Monoclinic Cs2PdHg2Cl8 from first principles

Cs2PdHg2Cl8 was built from Tl2PdHg2Cl8 (C2/m) by replacing Tl by Cs.

r2SCAN+rVV10: meta-GGA DFT (our DFT code), gave the structure
HSE06: hybrid DFT (our DFT code), at the r2SCAN+rVV10 geometry
rVV10: plane-wave DFT (our DFT code), relaxed for itself

Computing times, on virtual CPUs of a shared AMD EPYC server
Method | k-points | One run
r2SCAN+rVV10 (our DFT code) | 5×5×3 | 1.8 min on 2 CPUs
r2SCAN+rVV10 (VASP) | 5×5×3 | not given
rVV10 (our DFT code) | 5×5×3 | 88 s on 1 CPU
rMS-RPBEl (VASP) | 5×5×3 | not given
r2SCAN (our DFT code) | 5×5×3 | 58 s on 1 CPU
DD-r2SCANH (our DFT code) | 3×3×2 | 86 s on 2 CPUs
HSE06 (our DFT code) | 3×3×2 | 87 s on 2 CPUs
One run is the wall time to compute the 13-atom cell from scratch, at fixed geometry with those k-points, plus any analysis of its bands, orbitals and charges, which differs between methods. One run of DD-r2SCANH (our DFT code) leaves out the run for its permittivity. Semilocal runs correct the energies, forces and stresses of HSE06 (our DFT code) for a coarse k-mesh, and a single run's time leaves them out.

Spin-orbit coupling is left out of the properties listed below, though the crystal holds Hg. The HSE06 k-mesh is coarse, which can put its gap about 0.05 eV off.

The crystal is monoclinic (C2/m). Its primitive cell in fractional coordinates:
a, b, c = 6.864, 6.864, 9.917 Å; α, β, γ = 108.78°, 108.78°, 59.67°
Cl 0.0823 0.0823 0.692
Cl 0.9177 0.9177 0.308
Cl 0.3418 0.3418 0.5085
Cl 0.6582 0.6582 0.4915
Cl 0.89 0.365 0.1434
Cl 0.11 0.635 0.8566
Cl 0.635 0.11 0.8566
Cl 0.365 0.89 0.1434
Pd 0 0 0
Hg 0.1303 0.1303 0.4008
Hg 0.8697 0.8697 0.5992
Cs 0.39 0.39 0.1704
Cs 0.61 0.61 0.8296

Pd has 4 Cl at 2.31 Å.

Property | r2SCAN+rVV10 | HSE06 | rVV10
Band gap (eV) | 2.08 | 3.41 | 1.62
Formation energy (eV/atom) | −1.337 | n/a | −1.235
Volume per atom (Å³) | 28.81 | n/a | 29.17
Bulk modulus (GPa) | n/a | n/a | 17
Harmonic-mean electron mass (m_e) | n/a | 1.799 | 1.642
Harmonic-mean hole mass (m_e) | n/a | 2.36 | n/a

In r2SCAN+rVV10 the gap is nearly direct; the valence edge is mainly Pd d and Cl p; the conduction edge is mainly Cl p and Pd d. The hybrid DD-r2SCANH in our DFT code disagrees on the band gap, giving 4.88 eV.

At 0 K, rVV10 finds no imaginary vibration at the zone centre.